Hg3ZnSSe3 (Amm2)

Hg3ZnSSe3 was modelled from Cd3ZnSSe3 (Amm2; itself made from CdSe by substitution) by replacing Cd by Hg.

Method
We optimised the atoms and lattice with plane-wave PBEsol in VASP, keeping the symmetry. For comparison we relaxed it with the hybrid HSE06 (VASP), the machine-learned potential PET-OMAD-S and r2SCAN-L (VASP).

Computing times, on virtual CPUs of a shared Intel Xeon server
Method | k-points | One run
PBEsol (VASP) | 7×4×4 | 98 s on 1 CPU
r2SCAN-L (VASP) | 7×4×4 | 3.6 min on 2 CPUs
HSE06 (VASP) | 4×2×2 | 1.8 min on 12 CPUs
PET-OMAD-S | n/a | under 1 s on 1 CPU
One run is the wall time to compute the 8-atom cell from scratch, at fixed geometry with those k-points, plus any analysis of its bands, orbitals and charges, which differs between methods. Semilocal runs correct the energies, forces and stresses of HSE06 (VASP) for a coarse k-mesh, and a single run's time leaves them out.

Spin-orbit coupling is left out of the properties listed below, though the crystal holds Hg. The formation energy's elemental references include the S8 molecule. r2SCAN-L is an orbital-free form of r2SCAN, which takes the density's Laplacian in place of the kinetic energy density. r2SCAN-L typically makes a semiconductor's gap 0.8 eV too narrow. The HSE06 k-mesh is coarse, which can put its gap about 0.1 eV off.

Structure
The crystal is orthorhombic (Amm2). Its primitive cell in extended XYZ format, in Å:
8
Lattice="4.1959 0 0 0 4.2094 5.9725 0 -4.2094 5.9725" pbc="T T T"
S 2.098 0 7.464
Zn 0 0 0
Se 2.098 0 1.344
Se 0 -2.203 4.565
Se 0 2.203 4.565
Hg 2.098 2.086 8.919
Hg 2.098 -2.086 8.919
Hg 0 0 6.031

Zn has 4 Se at 2.45 to 2.49 Å.

Properties
Property | Method and value
Band gap (eV) | PBEsol gives 0.00, HSE06 gives 0.47, r2SCAN-L gives 0.00
Formation energy (eV/atom) | PBEsol gives −0.300, HSE06 gives −0.416, PET-OMAD-S gives −0.307, r2SCAN-L gives −0.315
Volume per atom (Å³) | PBEsol gives 26.37, HSE06 gives 26.90, PET-OMAD-S gives 26.20, r2SCAN-L gives 27.50
Bulk modulus (GPa) | PBEsol gives 56, PET-OMAD-S gives 55
Harmonic-mean electron mass (m_e) | HSE06 gives 0.043
Harmonic-mean hole mass (m_e) | HSE06 gives 0.12

It has no band gap in PBEsol.

Stability
At 0 K, PBEsol finds no imaginary vibration at the zone centre.